Tetragonal Fe3Co3Ni4 from first principles

This crystal was built from Mn3Co3Ni4 (P4mm; itself made from Fe3Ni2 by substitution) by replacing Mn by Fe.

We optimised the atoms and lattice with plane-wave PBE in VASP, keeping the symmetry. For comparison we relaxed it with the machine-learned potential MACE-MPA-0.

Computing times, on virtual CPUs of a shared server
Method | k-points | One run
PBE (VASP) | 13×13×2 | 3.5 min on 12 CPUs
MACE-MPA-0 | n/a | under 1 s on 1 CPU
One run is the wall time to compute the 10-atom cell from scratch, at fixed geometry with those k-points, plus any analysis of its bands, orbitals and charges, which differs between methods.

The density of states is a broadened average over interpolated bands, and can be 20% or more from the value at the Fermi level itself. The spins were started parallel, and another order may lie lower.

Formation energy (eV/atom): PBE gives −0.030, MACE-MPA-0 gives −0.016
Spin moment per atom (μB): PBE gives 1.55
Volume per atom (Å³): PBE gives 11.15, MACE-MPA-0 gives 11.25
Bulk modulus (GPa): MACE-MPA-0 gives 192
Density of states at E_F (states/eV per atom): PBE gives 0.82

It has no band gap in PBE, and the states at the Fermi level are mainly Co d, Ni d and Fe d.

At 0 K, MACE-MPA-0 finds no imaginary vibration at the zone centre.

{"space_group": "P4mm (No. 99)", "abc_angstrom": [2.496, 2.496, 17.9], "angles": [90, 90, 90], "sites": [["Fe", "1a", 0, 0, 0.9011], ["Fe", "1a", 0, 0, 0.2989], ["Fe", "1a", 0, 0, 0.4999], ["Co", "1a", 0, 0, 0.0984], ["Co", "1a", 0, 0, 0.7005], ["Co", "1b", 0.5, 0.5, 0.0035], ["Ni", "1b", 0.5, 0.5, 0.1977], ["Ni", "1b", 0.5, 0.5, 0.3993], ["Ni", "1b", 0.5, 0.5, 0.6018], ["Ni", "1b", 0.5, 0.5, 0.7989]]}